Cubic Ca3Ni4Ga4 from first principles

The starting structure is Materials Project mp-11285.

VASP relaxed the atoms and the lattice in PBE, with PBE PAW potentials (Ca_pv, Ni_pv, Ga_d), a 520 eV cutoff, Gaussian smearing of 0.1 eV and 5×5×5 k-points along the computed cell's own vectors. The spins are collinear and spin–orbit coupling is left out, so no moment has an orbital part. An atom's moment is the part within a sphere round it, so the atoms' moments needn't add up to the cell's.

Computing times, on virtual CPUs of a shared server
Method | k-points | Work | Runs | Total CPU time
PBE (VASP) | 5×5×5 | 1 cell of 11 atoms, relaxed | 5 | 3.9 h
A total includes any relaxation, mostly from another method's geometry, and further runs for band edges, spin states, other properties or references, whose cells and meshes can differ.

The PBE formation energy is against the pure elements, each relaxed by the same method, and has no fitted corrections. In a test on known compounds, such values lay typically 0.05 eV per atom from measured enthalpies, and over 0.18 in one case of ten. It doesn't show whether the crystal is stable against other compounds.

Property | Method and value
Net spin moment of the 11-atom cell | PBE gives 0.00 μB
Formation energy | PBE gives −0.489 eV/atom
Volume | PBE gives 18.36 Å³ per atom

In PBE the state given has no atom with a moment of 0.1 μB or more, and no gap or one of under 0.1 eV. Its spins started with sizes of 1.5 μB on Ni. The crystal was first relaxed from a start with parallel spins, and two other patterns of signs were then tried at that geometry. Both ended with much the same moments as the first. An order that wasn't tried may lie lower. The relaxation kept the symmetry of the atoms and their starting spins. Any distortions of under 0.02 Å were then averaged out.

The crystal is cubic (I-43m). Its 11-atom cell in JSON:
{"lattice_angstrom": [[-3.6958, 3.6958, 3.6958], [3.6958, -3.6958, 3.6958], [3.6958, 3.6958, -3.6958]], "species": ["Ca", "Ca", "Ca", "Ni", "Ni", "Ni", "Ni", "Ga", "Ga", "Ga", "Ga"], "fractional": [[0.5, 0.5, 0.0], [0.0, 0.5, 0.5], [0.5, 0.0, 0.5], [0.2445, 0.0, 0.0], [0.0, 0.0, 0.2445], [0.0, 0.2445, 0.0], [0.7555, 0.7555, 0.7555], [0.0, 0.6091, 0.0], [0.0, 0.0, 0.6091], [0.3909, 0.3909, 0.3909], [0.6091, 0.0, 0.0]]}

Spin moments in μB, in the same order of atoms:
PBE: 0.00 0.00 0.00 0.00 0.00 0.00 0.00 0.00 0.00 0.00 0.00